Computed properties of CdHgPF (P-6m2)

CdHgPF was built from CdHgAsCl (P3m1; itself made from CdS by substitution) by replacing Cl by F, then replacing As by P.

Method
VASP relaxed the cell in PBE+D3(BJ), with PBE PAW potentials (F, P, Cd, Hg), a 520 eV cutoff, Gaussian smearing of 0.1 eV.

Computing times, on virtual CPUs of a shared server
Method | k-points | One run
PBE+D3(BJ) (VASP) | 10×10×8 | 90 s on 1 CPU
revTPSS (VASP) | 10×10×8 | 7.9 min on 1 CPU
One run is the wall time to compute the 4-atom cell from scratch, at fixed geometry with those k-points, plus any analysis of its bands, orbitals and charges, which differs between methods.

A machine-learned potential finds that this structure, once disturbed, distorts and gains at least 58 meV per atom. The density of states is a broadened average over interpolated bands, and can be 20% or more from the value at the Fermi level itself. The formation energy's elemental references include orthorhombic P.

Structure
data_CdHgPF
_symmetry_space_group_name_H-M 'P-6m2'
_symmetry_Int_Tables_number 187
_cell_length_a 4.315
_cell_length_b 4.315
_cell_length_c 5.319
_cell_angle_alpha 90
_cell_angle_beta 90
_cell_angle_gamma 120
loop_
_atom_site_label
_atom_site_fract_x
_atom_site_fract_y
_atom_site_fract_z
F1 0 0 0.5
P1 0.6667 0.3333 0
Cd1 0.6667 0.3333 0.5
Hg1 0 0 0

Properties
Method | Formation energy (eV/atom) | Volume per atom (Å³) | Density of states at E_F (states/eV per atom)
PBE+D3(BJ) | −0.631 | 21.44 | 0.14

It has no band gap in PBE+D3(BJ).